Crystal record: CeZr (R-3m)

This crystal was modelled from CeHf (R-3m; itself made from Ce by substitution) by replacing Hf by Zr.

Method
The geometry is from PBEsol (VASP, 500 eV cutoff) under symmetry constraints. Values from the machine-learned potential PET-OMat-S and TPSS (VASP) follow a separate relaxation.

Computing times, on virtual CPUs of a shared server
Method | k-points | One run
PBEsol (VASP) | 15×15×15 | 1.9 min on 1 CPU
TPSS (VASP) | 15×15×15 | 1.7 min on 8 CPUs
PET-OMat-S | n/a | under 1 s on 1 CPU
One run is the wall time to compute the 2-atom cell from scratch, at fixed geometry with those k-points, plus any analysis of its bands, orbitals and charges, which differs between methods.

A machine-learned potential finds that this structure, once disturbed, distorts and gains at least 14 meV per atom. The density of states is a broadened average over interpolated bands, and can be 20% or more from the value at the Fermi level itself. The Fermi velocity is from interpolated bands, which at times puts it 10 to 20% too low.

Structure
The crystal is trigonal (R-3m). Its primitive cell in extended XYZ format, in Å:
2
Lattice="-1.6013 2.7735 0 1.6013 2.7735 0 -1.6013 -0.9245 -5.3773" pbc="T T T"
Ce 0 0 0
Zr -1.601 0.925 -2.689

Properties
Property | Method and value
Formation energy (eV/atom) | PBEsol gives 0.145, PET-OMat-S gives 0.123, TPSS gives 0.143
Volume per atom (Å³) | PBEsol gives 23.88, PET-OMat-S gives 25.56, TPSS gives 24.77
Bulk modulus (GPa) | PET-OMat-S gives 56
Density of states at E_F (states/eV per atom) | PBEsol gives 2.33, TPSS gives 2.33
Mean Fermi velocity (10⁵ m/s) | PBEsol gives 2.7, TPSS gives 2.7

It has no band gap in PBEsol, and the states at the Fermi level are mainly Ce f and Zr d.

Stability
At 0 K, PET-OMat-S finds it unstable, with imaginary vibration in a supercell of 64 atoms (down to 64i cm⁻¹). In PBEsol it is unstable against its elements.